Relaxed structures: IrNi4

The outermost plane of Ni on both faces of a (100) film of IrNi4 was replaced by Fe, Cu or Pt. The film has 15 atoms in its cell. They relaxed, at the in-plane lattice that an earlier step gave it.

A (100) film of IrNi4, about 8 Å thick ({310} on the underlying cubic axes), spin-polarized, relaxed in PBEsol:
15
Lattice="3.5391 0 0 0 5.6091 0 0 0 20.8382" pbc="T T F"
Ni 1.77 0.505 6.664
Ni 0 4.495 7.152
Ir 1.77 2.8 7.575
Ni 0 1.114 8.134
Ni 1.77 5.025 8.764
Ni 0 3.343 9.289
Ni 1.77 1.699 9.834
Ir 0 0 10.419
Ni 1.77 3.91 11.004
Ni 0 2.266 11.549
Ni 1.77 0.584 12.075
Ni 0 4.495 12.704
Ir 1.77 2.809 13.263
Ni 0 1.114 13.686
Ni 1.77 5.104 14.175

A (100) film of IrNi4, about 8 Å thick ({310} on the underlying cubic axes), spin-polarized, relaxed in r2SCAN (doubtful):
15
Lattice="3.5391 0 0 0 5.6091 0 0 0 20.8382" pbc="T T F"
Ni 1.77 0.462 6.615
Ni 0 4.468 7.125
Ir 1.77 2.79 7.528
Ni 0 1.09 8.107
Ni 1.77 5.042 8.724
Ni 0 3.333 9.278
Ni 1.77 1.713 9.826
Ir 0 0 10.419
Ni 1.77 3.896 11.012
Ni 0 2.276 11.56
Ni 1.77 0.567 12.114
Ni 0 4.519 12.731
Ir 1.77 2.819 13.31
Ni 0 1.141 13.713
Ni 1.77 5.147 14.223

A (100) film of IrNi4, about 8 Å thick ({310} on the underlying cubic axes), with Fe for the outermost Ni, spin-polarized, relaxed in PBEsol:
15
Lattice="3.5391 0 0 0 5.6091 0 0 0 20.511" pbc="T T F"
Fe 1.77 0.488 6.452
Ni 0 4.502 6.961
Ir 1.77 2.798 7.404
Ni 0 1.1 7.957
Ni 1.77 5.055 8.573
Ni 0 3.348 9.122
Ni 1.77 1.704 9.671
Ir 0 0 10.255
Ni 1.77 3.905 10.84
Ni 0 2.261 11.389
Ni 1.77 0.554 11.938
Ni 0 4.509 12.554
Ir 1.77 2.811 13.107
Ni 0 1.107 13.55
Fe 1.77 5.121 14.059

A (100) film of IrNi4, about 8 Å thick ({310} on the underlying cubic axes), with Fe for the outermost Ni, spin-polarized, relaxed in r2SCAN (doubtful):
15
Lattice="3.5391 0 0 0 5.6091 0 0 0 20.511" pbc="T T F"
Fe 1.77 0.44 6.395
Ni 0 4.482 6.923
Ir 1.77 2.791 7.351
Ni 0 1.079 7.941
Ni 1.77 5.051 8.554
Ni 0 3.333 9.103
Ni 1.77 1.723 9.672
Ir 0 0 10.255
Ni 1.77 3.886 10.839
Ni 0 2.276 11.408
Ni 1.77 0.558 11.957
Ni 0 4.53 12.57
Ir 1.77 2.819 13.16
Ni 0 1.127 13.588
Fe 1.77 5.169 14.116

A (100) film of IrNi4, about 8 Å thick ({310} on the underlying cubic axes), with Cu for the outermost Ni, spin-polarized, relaxed in PBEsol:
15
Lattice="3.5391 0 0 0 5.6091 0 0 0 20.511" pbc="T T F"
Cu 1.77 0.488 6.42
Ni 0 4.465 6.981
Ir 1.77 2.817 7.445
Ni 0 1.121 7.962
Ni 1.77 5.023 8.596
Ni 0 3.345 9.141
Ni 1.77 1.687 9.669
Ir 0 0 10.255
Ni 1.77 3.922 10.842
Ni 0 2.264 11.37
Ni 1.77 0.587 11.915
Ni 0 4.489 12.549
Ir 1.77 2.792 13.066
Ni 0 1.144 13.53
Cu 1.77 5.121 14.091

A (100) film of IrNi4, about 8 Å thick ({310} on the underlying cubic axes), with Cu for the outermost Ni, spin-polarized, relaxed in r2SCAN (doubtful):
15
Lattice="3.5391 0 0 0 5.6091 0 0 0 20.511" pbc="T T F"
Cu 1.77 0.45 6.39
Ni 0 4.444 6.965
Ir 1.77 2.789 7.393
Ni 0 1.09 7.933
Ni 1.77 5.005 8.59
Ni 0 3.331 9.116
Ni 1.77 1.697 9.664
Ir 0 0 10.255
Ni 1.77 3.912 10.847
Ni 0 2.278 11.395
Ni 1.77 0.604 11.921
Ni 0 4.519 12.578
Ir 1.77 2.821 13.118
Ni 0 1.165 13.546
Cu 1.77 5.16 14.121

A (100) film of IrNi4, about 8 Å thick ({310} on the underlying cubic axes), with Pt for the outermost Ni, spin-polarized, relaxed in PBEsol:
15
Lattice="3.5391 0 0 0 5.6091 0 0 0 20.511" pbc="T T F"
Pt 1.77 0.482 6.329
Ni 0 4.451 6.948
Ir 1.77 2.816 7.408
Ni 0 1.12 7.985
Ni 1.77 5 8.616
Ni 0 3.343 9.128
Ni 1.77 1.7 9.669
Ir 0 0 10.255
Ni 1.77 3.909 10.842
Ni 0 2.266 11.383
Ni 1.77 0.609 11.895
Ni 0 4.489 12.526
Ir 1.77 2.793 13.103
Ni 0 1.158 13.563
Pt 1.77 5.127 14.182

A (100) film of IrNi4, about 8 Å thick ({310} on the underlying cubic axes), with Pt for the outermost Ni, spin-polarized, relaxed in r2SCAN (doubtful):
15
Lattice="3.5391 0 0 0 5.6091 0 0 0 20.511" pbc="T T F"
Pt 1.77 0.427 6.275
Ni 0 4.411 6.919
Ir 1.77 2.798 7.355
Ni 0 1.093 7.958
Ni 1.77 5.01 8.586
Ni 0 3.331 9.117
Ni 1.77 1.711 9.658
Ir 0 0 10.255
Ni 1.77 3.898 10.853
Ni 0 2.278 11.394
Ni 1.77 0.6 11.925
Ni 0 4.516 12.553
Ir 1.77 2.811 13.156
Ni 0 1.198 13.592
Pt 1.77 5.182 14.236
